Relaxed structures: LaRhP

In LaRhP, one La atom in 10 was replaced by Sr, Y or Ba. All runs used one cell of 30 atoms, in which the atoms and the lattice relaxed.

LaRhP (I41md), relaxed in r2SCAN:
{"group": "I4_1md", "cell": {"a": 4.144, "c": 14.363}, "sites": [["La", "4a", 0, 0, 0.7497], ["P", "4a", 0, 0, 0.1702], ["Rh", "4a", 0, 0, 0.3373]]}

LaRhP (I41md), relaxed in HISS:
{"group": "I4_1md", "cell": {"a": 4.098, "c": 14.449}, "sites": [["La", "4a", 0, 0, 0.7497], ["P", "4a", 0, 0, 0.171], ["Rh", "4a", 0, 0, 0.3366]]}

Sr substituting for La in LaRhP (I41md), 1 in 10, relaxed in r2SCAN:
30
Lattice="-4.1628 -8.3066 0 8.3233 -4.1522 0 -2.0803 6.2294 7.1437" pbc="T T T"
La -0.004 -8.304 0.001
La 4.159 -8.312 0.002
La 4.165 -4.154 0.001
La 0.002 -4.146 0.002
P 2.039 -10.384 1.143
P 2.08 -6.229 1.136
P 2.122 -2.075 1.143
P -2.036 -6.228 1.152
P 6.196 -6.231 1.152
Rh 2.089 -8.306 2.318
Rh -2.081 -4.153 2.332
Rh 2.072 -4.153 2.318
Rh 6.221 -4.152 2.345
Rh 2.102 0 2.345
La 0.01 -6.241 3.587
La 4.151 -6.218 3.587
La -0.001 -2.067 3.56
La 4.162 -2.076 3.577
La 0.001 2.067 3.56
P -2.081 -4.153 4.714
P 2.074 -4.108 4.71
P -2.078 0.001 4.716
P 2.078 -0.001 4.716
P 6.249 -0.044 4.71
Rh -0.01 -4.137 5.888
Rh -4.156 0.016 5.89
Rh 0 0 5.887
Rh 4.156 -0.016 5.89
Rh 0.01 4.137 5.888
Sr 2.08 -6.229 7.126

Sr substituting for La in LaRhP (I41md), 1 in 10, relaxed in PBEsol:
30
Lattice="-4.1182 -8.217 0 8.2345 -4.1075 0 -2.0581 6.1622 7.0768" pbc="T T T"
La 4.115 -8.223 0
La 0.001 -4.102 0
P 2.009 -10.273 1.131
P -2.006 -6.163 1.14
P 2.058 -6.162 1.126
P 6.122 -6.162 1.14
P 2.107 -2.052 1.131
Rh 2.071 -8.217 2.299
Rh -2.059 -4.108 2.31
Rh 2.046 -4.107 2.299
Rh 6.159 -4.107 2.326
Rh 2.076 0 2.326
La 4.117 -2.054 3.538
La -0.003 -2.045 3.525
La 0.003 2.045 3.525
La 0.01 -6.175 3.551
La 4.106 -6.149 3.551
P -2.059 -4.108 4.669
P 2.052 -4.056 4.665
P 6.182 -0.051 4.665
P -2.058 0.003 4.674
P 2.058 -0.003 4.674
Rh -0.008 -4.092 5.836
Rh -4.115 0.016 5.839
Rh 0 0 5.835
Rh 4.115 -0.016 5.839
Rh 0.008 4.092 5.836
Sr 2.058 -6.162 7.057
La -2.062 -2.052 7.075
La 2.062 2.052 7.075

Sr substituting for La in LaRhP (I41md), 1 in 10, relaxed in HSE06:
30
Lattice="-4.1354 -8.2528 0 8.2675 -4.1247 0 -2.0661 6.1888 7.1457" pbc="T T T"
La -0.003 -8.25 0.003
La 4.134 -8.26 0.001
La -0.002 -4.118 0.001
La 4.135 -4.127 0.003
P 2.01 -10.316 1.142
P -2.008 -6.187 1.149
P 2.066 -6.189 1.124
P 6.14 -6.191 1.149
P 2.122 -2.062 1.142
Rh 2.076 -8.25 2.318
Rh -2.068 -4.126 2.34
Rh 2.056 -4.127 2.318
Rh 6.181 -4.125 2.349
Rh 2.086 0 2.349
La 0.009 -6.197 3.587
La 4.123 -6.18 3.587
La -0.002 -2.057 3.564
La 4.134 -2.062 3.58
La 0.002 2.057 3.564
P -2.068 -4.126 4.721
P 2.06 -4.07 4.702
P 6.207 -0.055 4.702
P -2.059 0.008 4.709
P 2.059 -0.008 4.709
Rh -0.005 -4.112 5.9
Rh -4.126 0.01 5.892
Rh 0 0 5.895
Rh 4.126 -0.01 5.892
Rh 0.005 4.112 5.9
Sr 2.066 -6.189 7.13

Sr substituting for La in LaRhP (I41md), 1 in 10, relaxed in HISS:
30
Lattice="-4.1227 -8.2266 0 8.2426 -4.1119 0 -2.0599 6.1693 7.1661" pbc="T T T"
La -0.002 -8.226 0.002
La 4.122 -8.234 0.002
La -0.002 -4.104 0.002
La 4.122 -4.113 0.002
P 2.008 -10.285 1.141
P -2.004 -6.17 1.148
P 2.06 -6.169 1.123
P 6.124 -6.168 1.148
P 2.112 -2.053 1.141
Rh 2.066 -8.226 2.328
Rh -2.061 -4.113 2.347
Rh 2.054 -4.113 2.328
Rh 6.16 -4.112 2.361
Rh 2.082 0 2.361
La 0.009 -6.174 3.597
La 4.111 -6.165 3.597
La -0.003 -2.052 3.575
La 4.121 -2.056 3.59
La 0.003 2.052 3.575
P -2.061 -4.113 4.733
P 2.056 -4.06 4.711
P 6.187 -0.052 4.711
P -2.05 0.008 4.719
P 2.05 -0.008 4.719
Rh -0.001 -4.099 5.921
Rh -4.113 0.01 5.911
Rh 0 0 5.916
Rh 4.113 -0.01 5.911
Rh 0.001 4.099 5.921
Sr 2.06 -6.169 7.155

Y substituting for La in LaRhP (I41md), 1 in 10, relaxed in r2SCAN:
30
Lattice="-4.1236 -8.2497 0 8.2483 -4.1254 0 -2.0624 6.1876 7.1728" pbc="T T T"
La 0.005 -8.255 0.018
La 4.119 -4.12 0.018
Y 0 0 0.003
P 2.116 -10.345 1.134
P -2.116 -6.221 1.126
P 2.062 -6.188 1.148
P 6.241 -6.154 1.126
P 2.009 -2.03 1.134
Rh 2.08 -8.272 2.337
Rh -2.062 -4.125 2.304
Rh 2.045 -4.103 2.337
Rh 6.234 -4.128 2.334
Rh 2.014 0.002 2.334
La -0.004 -6.181 3.571
La 4.128 -6.195 3.571
La -0.001 -2.07 3.604
La 4.124 -2.063 3.588
La 0.001 2.07 3.604
P 2.068 -4.157 4.744
P -2.062 -4.125 4.736
P -2.082 0.005 4.733
P 2.082 -0.005 4.733
P 6.18 0.031 4.744
Rh 0.02 -4.18 5.932
Rh -4.142 -0.06 5.934
Rh 0 0 5.91
Rh 4.142 0.06 5.934
Rh -0.02 4.18 5.932
La 2.07 -2.068 7.166
La -2.07 2.068 7.166

Y substituting for La in LaRhP (I41md), 1 in 10, relaxed in PBEsol:
30
Lattice="-4.0813 -8.1579 0 8.164 -4.0796 0 -2.0413 6.1188 7.1075" pbc="T T T"
La 0.004 -8.164 0.021
La 4.078 -4.073 0.021
Y 0 0 0.001
P 2.096 -10.225 1.123
P -2.096 -6.148 1.117
P 2.041 -6.119 1.135
P 6.178 -6.089 1.117
P 1.986 -2.013 1.123
Rh 2.062 -8.177 2.317
Rh -2.041 -4.079 2.292
Rh 2.021 -4.061 2.317
Rh 6.174 -4.08 2.32
Rh 1.99 0 2.32
La -0.006 -6.113 3.531
La 4.089 -6.125 3.531
La 0 -2.048 3.573
La 4.082 -2.04 3.556
La 0 2.048 3.573
P -2.041 -4.079 4.692
P 2.046 -4.111 4.697
P -2.059 0.006 4.691
P 2.059 -0.006 4.691
P 6.118 0.032 4.697
Rh 0.016 -4.14 5.878
Rh -4.098 -0.066 5.879
Rh 0 0 5.861
Rh 4.098 0.066 5.879
Rh -0.016 4.14 5.878
La 2.052 -2.045 7.095
La -2.052 2.045 7.095

Y substituting for La in LaRhP (I41md), 1 in 10, relaxed in HSE06:
30
Lattice="-4.0892 -8.1869 0 8.1781 -4.0933 0 -2.0444 6.1401 7.1962" pbc="T T T"
La 0.008 -8.196 0.015
La 4.081 -4.084 0.015
Y 0 0 0.011
P 2.104 -10.27 1.13
P -2.1 -6.175 1.123
P 2.044 -6.14 1.149
P 6.189 -6.105 1.123
P 1.985 -2.01 1.13
Rh 2.062 -8.214 2.347
Rh -2.045 -4.093 2.315
Rh 2.027 -4.066 2.347
Rh 6.179 -4.098 2.351
Rh 1.999 0.004 2.351
La 0.001 -6.133 3.58
La 4.088 -6.147 3.58
La -0.001 -2.053 3.62
La 4.089 -2.047 3.6
La 0.001 2.053 3.62
P -2.045 -4.093 4.746
P 2.055 -4.116 4.747
P -2.073 0.004 4.744
P 2.073 -0.004 4.744
P 6.124 0.023 4.747
Rh 0 0 5.93
Rh 0.027 -4.149 5.956
Rh -4.113 -0.06 5.968
Rh 4.113 0.06 5.968
Rh -0.027 4.149 5.956
La 2.049 -2.047 7.19
La -2.049 2.047 7.19

Y substituting for La in LaRhP (I41md), 1 in 10, relaxed in HISS:
30
Lattice="-4.0773 -8.1602 0 8.1527 -4.0792 0 -2.0377 6.1197 7.2201" pbc="T T T"
La 0.011 -8.172 0.008
La 4.064 -4.068 0.008
Y 0 0 0.015
P 2.098 -10.244 1.127
P -2.095 -6.161 1.123
P 6.171 -6.079 1.123
P 1.977 -1.996 1.127
P 2.038 -6.12 1.156
Rh -2.039 -4.08 2.319
Rh 2.053 -8.195 2.355
Rh 6.155 -4.083 2.367
Rh 2.022 -4.045 2.355
Rh 1.997 0.004 2.367
La 0.004 -6.11 3.591
La 4.072 -6.129 3.591
La -0.004 -2.045 3.634
La 4.076 -2.04 3.609
La 0.004 2.045 3.634
P -2.039 -4.08 4.761
P 2.051 -4.099 4.757
P -2.072 0.004 4.758
P 2.072 -0.004 4.758
P 6.102 0.02 4.757
Rh 0.034 -4.136 5.979
Rh -4.106 -0.059 5.997
Rh 0 0 5.951
Rh 4.106 0.059 5.997
Rh -0.034 4.136 5.979
La 2.04 -2.037 7.216
La -2.04 2.037 7.216

Ba substituting for La in LaRhP (I41md), 1 in 10, relaxed in r2SCAN:
30
Lattice="-4.1776 -8.3421 0 8.355 -4.171 0 -2.0887 6.2566 7.1509" pbc="T T T"
La 4.171 -8.341 0.003
La 0.006 -4.172 0.003
P 2.089 -6.257 1.124
P 2.002 -10.4 1.156
P 6.171 -6.287 1.171
P -1.993 -6.226 1.171
P 2.175 -2.114 1.156
Rh 2.084 -8.319 2.314
Rh 2.093 -4.195 2.314
Rh -2.089 -4.171 2.361
Rh 6.206 -4.169 2.355
Rh 2.149 -0.002 2.355
La 0.013 -6.276 3.598
La 4.164 -6.237 3.598
La -0.002 -2.075 3.553
La 4.178 -2.085 3.586
La 0.002 2.075 3.553
P -2.089 -4.171 4.719
P 2.073 -4.082 4.697
P 6.282 -0.089 4.697
P -2.073 0.005 4.72
P 2.073 -0.005 4.72
Rh -0.028 -4.12 5.89
Rh 4.159 -0.052 5.884
Rh 0 0 5.893
Rh -4.159 0.052 5.884
Rh 0.028 4.12 5.89
Ba 2.089 -6.257 7.143
La -2.095 -2.079 7.144
La 2.095 2.079 7.144

Ba substituting for La in LaRhP (I41md), 1 in 10, relaxed in PBEsol:
30
Lattice="-4.1321 -8.2483 0 8.2636 -4.1239 0 -2.0658 6.1861 7.0801" pbc="T T T"
La 4.122 -8.245 0.003
La 0.01 -4.127 0.003
P 1.97 -10.289 1.142
P 2.066 -6.186 1.118
P 2.161 -2.083 1.142
P -1.962 -6.162 1.155
P 6.094 -6.21 1.155
Rh 2.064 -8.231 2.298
Rh -2.066 -4.124 2.331
Rh 2.068 -4.141 2.298
Rh 6.141 -4.124 2.327
Rh 2.123 0 2.327
La 4.132 -2.062 3.546
La -0.005 -2.048 3.513
La 0.005 2.048 3.513
La 0.015 -6.205 3.565
La 4.117 -6.167 3.565
P -2.066 -4.124 4.671
P 2.052 -4.024 4.655
P 6.212 -0.1 4.655
P -2.055 0.008 4.673
P 2.055 -0.008 4.673
Rh -0.022 -4.072 5.836
Rh 4.12 -0.052 5.836
Rh 0 0 5.836
Rh -4.12 0.052 5.836
Rh 0.022 4.072 5.836
Ba 2.066 -6.186 7.069
La -2.067 -2.054 7.066
La 2.067 2.054 7.066

Ba substituting for La in LaRhP (I41md), 1 in 10, relaxed in HSE06:
30
Lattice="-4.1522 -8.2905 0 8.3014 -4.1437 0 -2.0746 6.2171 7.1489" pbc="T T T"
La 4.152 -8.292 0
La -0.003 -4.143 0
P 2.075 -6.217 1.111
P 1.973 -10.331 1.155
P -1.971 -6.191 1.167
P 6.12 -6.244 1.167
P 2.177 -2.104 1.155
Rh 2.072 -8.26 2.317
Rh 2.078 -4.174 2.317
Rh -2.076 -4.145 2.368
Rh 6.175 -4.138 2.358
Rh 2.127 -0.006 2.358
La 0.004 -6.235 3.595
La 4.145 -6.199 3.595
La -0.004 -2.064 3.552
La 4.151 -2.072 3.586
La 0.004 2.064 3.552
P -2.076 -4.145 4.722
P 2.053 -4.044 4.692
P 6.248 -0.1 4.692
P -2.048 0.015 4.711
P 2.048 -0.015 4.711
Rh -0.028 -4.098 5.902
Rh -4.129 0.042 5.873
Rh 0 0 5.905
Rh 4.129 -0.042 5.873
Rh 0.028 4.098 5.902
Ba 2.075 -6.217 7.139
La -2.085 -2.063 7.144
La 2.085 2.063 7.144

Ba substituting for La in LaRhP (I41md), 1 in 10, relaxed in HISS:
30
Lattice="-4.1417 -8.2693 0 8.2804 -4.1331 0 -2.0693 6.2012 7.1675" pbc="T T T"
P 2.069 -6.201 1.106
P 1.968 -10.297 1.157
P -1.97 -6.173 1.169
P 6.108 -6.229 1.169
P 2.171 -2.105 1.157
Rh 2.066 -8.231 2.327
Rh 2.073 -4.172 2.327
Rh -2.071 -4.135 2.383
Rh 6.163 -4.124 2.367
Rh 2.117 -0.009 2.367
La -0.002 -6.22 3.605
La 4.14 -6.183 3.605
La -0.004 -2.06 3.559
La 4.14 -2.067 3.596
La 0.004 2.06 3.559
P -2.071 -4.135 4.732
P 2.042 -4.039 4.701
P 6.238 -0.094 4.701
P -2.035 0.015 4.719
P 2.035 -0.015 4.719
Rh -0.033 -4.086 5.922
Rh -4.115 0.042 5.881
Rh 0 0 5.93
Rh 4.115 -0.042 5.881
Rh 0.033 4.086 5.922
Ba 2.069 -6.201 7.158
La -2.087 -2.056 7.166
La 2.078 -2.073 7.166
La -2.078 2.073 7.166
La 2.087 2.056 7.166
